Crystal record: Sc2VIr5C2 (P4/mbm)

The starting structure is that of Sc2VIr5B2 (P4/mbm), with B replaced by C.

Method
VASP relaxed the atoms and the lattice in PBE, with PBE PAW potentials (C, Sc_sv, V_pv, Ir), a 520 eV cutoff, Gaussian smearing of 0.1 eV and 3×3×8 k-points along the computed cell's own vectors. The spins are collinear and spin–orbit coupling is left out, so no moment has an orbital part. An atom's moment is the part within a sphere round it, so the atoms' moments needn't add up to the cell's.

Computing times, on virtual CPUs of a shared server
Method | k-points | Work | Runs | Total CPU time
PBE (VASP) | 3×3×8 | 1 cell of 20 atoms, relaxed | 4 | 80 min
A total includes any relaxation, mostly from another method's geometry, and further runs for band edges, spin states, other properties or references, whose cells and meshes can differ.

A machine-learned potential finds that the relaxed structure, once disturbed, distorts and gains about 93 meV per atom or more. The PBE formation energy is against the pure elements, each relaxed by the same method, and has no fitted corrections. In a test on known compounds, such values lay typically 0.05 eV per atom from measured enthalpies, and over 0.18 in one case of ten. It doesn't show whether the crystal is stable against other compounds.

Results
Property | Method and value
Net spin moment of the 20-atom cell | PBE gives 0.00 μB
Formation energy | PBE gives −0.235 eV/atom
Volume | PBE gives 13.49 Å³ per atom

In PBE the state given has no atom with a moment of 0.1 μB or more, and no gap or one of under 0.1 eV. Its spins started with sizes of 2.5 μB on V. The crystal was first relaxed from a start with parallel spins, and one other pattern of signs was then tried at that geometry. That ended with much the same moments as the first. An order that wasn't tried may lie lower. The relaxation kept the symmetry of the atoms and their starting spins. Any distortions of under 0.02 Å were then averaged out.

Structure
The crystal is tetragonal, P4/mbm (No. 127), with a = 9.149 Å, c = 3.222 Å. These and the sites are of the conventional cell, and the computed one has 20 atoms.

Element | Site | Position | Spin moment in PBE (μB)
C | 4g | 0.1184, 0.3816, 0 | 0.00
Sc | 4g | 0.3202, 0.1798, 0 | 0.00
V | 2a | 0, 0, 0 | 0.00
Ir | 8j | 0.0707, 0.2175, 1/2 | 0.00
Ir | 2c | 0, 1/2, 1/2 | 0.00